Relaxed structures: CsRbPb2I6

Hydrostatic pressure was applied to CsRbPb2I6. The atoms and the lattice relaxed at each pressure.

CsRbPb2I6 (P4/mmm), at 1.5 GPa, relaxed in PBEsol (GPAW):
{"group": "P4/mmm", "cell": {"a": 6.105, "c": 12.212}, "sites": [["Cs", "1d", 0.5, 0.5, 0.5], ["I", "1a", 0, 0, 0], ["I", "1b", 0, 0, 0.5], ["I", "4i", 0, 0.5, 0.2446], ["Pb", "2g", 0, 0, 0.2498], ["Rb", "1c", 0.5, 0.5, 0]]}

CsRbPb2I6 (P4/mmm), at 3 GPa, relaxed in PBEsol (GPAW):
{"group": "P4/mmm", "cell": {"a": 5.992, "c": 11.995}, "sites": [["Cs", "1d", 0.5, 0.5, 0.5], ["I", "1a", 0, 0, 0], ["I", "1b", 0, 0, 0.5], ["I", "4i", 0, 0.5, 0.2412], ["Pb", "2g", 0, 0, 0.2501], ["Rb", "1c", 0.5, 0.5, 0]]}

CsRbPb2I6 (P4/mmm), at 4.5 GPa, relaxed in PBEsol (GPAW):
{"group": "P4/mmm", "cell": {"a": 5.902, "c": 11.824}, "sites": [["Cs", "1d", 0.5, 0.5, 0.5], ["I", "1a", 0, 0, 0], ["I", "1b", 0, 0, 0.5], ["I", "4i", 0, 0.5, 0.2371], ["Pb", "2g", 0, 0, 0.2505], ["Rb", "1c", 0.5, 0.5, 0]]}

CsRbPb2I6 (P4/mmm), at 6 GPa, relaxed in PBEsol (GPAW):
{"group": "P4/mmm", "cell": {"a": 5.818, "c": 11.7}, "sites": [["Cs", "1d", 0.5, 0.5, 0.5], ["I", "1a", 0, 0, 0], ["I", "1b", 0, 0, 0.5], ["I", "4i", 0, 0.5, 0.2299], ["Pb", "2g", 0, 0, 0.2512], ["Rb", "1c", 0.5, 0.5, 0]]}
